Relaxed structures: NiFe

The outermost plane of Fe on both faces of a (110) film of NiFe was replaced by Mn, Cu or Ru. The film has 10 atoms in its cell. They relaxed, at the in-plane lattice that an earlier step gave it.

A (110) film of NiFe, about 9 Å thick ({100} on the underlying cubic axes), spin-polarized, relaxed in PBE (GPAW):
10
Lattice="3.5822 0 0 0 3.55 0 0 0 20.1206" pbc="T T F"
Fe 1.791 0 6.485
Ni 0 1.775 6.552
Ni 0 0 8.269
Fe 1.791 1.775 8.258
Fe 1.791 0 10.06
Ni 0 1.775 10.06
Ni 0 0 11.851
Fe 1.791 1.775 11.863
Fe 1.791 0 13.636
Ni 0 1.775 13.568

A (110) film of NiFe, about 9 Å thick ({100} on the underlying cubic axes), with Cu for the outermost Fe, spin-polarized, relaxed in PBE (GPAW):
10
Lattice="3.5822 0 0 0 3.55 0 0 0 20.0742" pbc="T T F"
Cu 1.791 0 6.431
Ni 0 1.775 6.561
Ni 0 0 8.248
Fe 1.791 1.775 8.237
Fe 1.791 0 10.037
Ni 0 1.775 10.037
Ni 0 0 11.826
Fe 1.791 1.775 11.838
Ni 0 1.775 13.513
Cu 1.791 0 13.643
